Y4Ti4Sn3Ge (I4mm)

Y4Ti4Sn3Ge was derived from YZrGe (P4/nmm) by replacing Zr by Ti, then replacing 75% of the Ge by Si in an ordered pattern, then replacing Si by Sn.

We optimised the atoms and lattice with plane-wave PBEsol, keeping the symmetry. For comparison we relaxed it with the hybrid HSE06 and the machine-learned potential PET-OMat-S.

Computing times, on virtual CPUs of a shared AMD EPYC server
Method | k-points | One run
PBEsol | 6×6×6 | 2.9 min on 1 CPU
r2SCAN | 6×6×6 | 93 s on 2 CPUs
HSE03 | 6×6×6 | 2 min on 16 CPUs
HSE06 | 6×6×6 | 97 s on 16 CPUs
PET-OMat-S | n/a | under 1 s on 1 CPU
One run is the wall time to compute the 12-atom cell from scratch, at fixed geometry with those k-points, plus any analysis of its bands, orbitals and charges, which differs between methods.

HSE06 tends to make a metal's bands too wide and its moments too large, so a GGA is often nearer to measurement. The density of states is a broadened average over interpolated bands, and can be 20% or more from the value at the Fermi level itself. The spins were started parallel, and another order may lie lower.

The crystal is tetragonal (I4mm). Its primitive cell in fractional coordinates:
a, b, c = 5.897, 5.897, 8.832 Å; α, β, γ = 109.5°, 109.5°, 90°
Sn 0.1258 0.1258 0.7516
Sn 0.6258 0.6258 0.7516
Sn 0.3748 0.8748 0.2497
Ge 0.8717 0.3717 0.2433
Y 0.9183 0.9183 0.3365
Y 0.4183 0.4183 0.3365
Y 0.5795 0.0795 0.659
Y 0.0741 0.5741 0.6483
Ti 0.9972 0.0087 0.0059
Ti 0.5087 0.4972 0.0059
Ti 0.9972 0.4972 0.0059
Ti 0.5087 0.0087 0.0059

At 0 K, PBEsol finds no imaginary vibration at the zone centre.

Property | Method and value
Formation energy (eV/atom) | PBEsol gives −0.620, PET-OMat-S gives −0.579
Spin moment per atom (μB) | PBEsol gives 0.05, HSE06 gives 0.22
Volume per atom (Å³) | PBEsol gives 22.56, PET-OMat-S gives 23.46
Bulk modulus (GPa) | PET-OMat-S gives 75
Density of states within 0.4 eV of E_F (states/eV per atom) | PBEsol gives 1.10, HSE06 gives 0.41
Highest phonon at Γ (cm⁻¹) | PBEsol gives 243, PET-OMat-S gives 230

It has no band gap in PBEsol, and the states at the Fermi level are mainly Ti d and Y d. It has none in HSE03 or HSE06 either.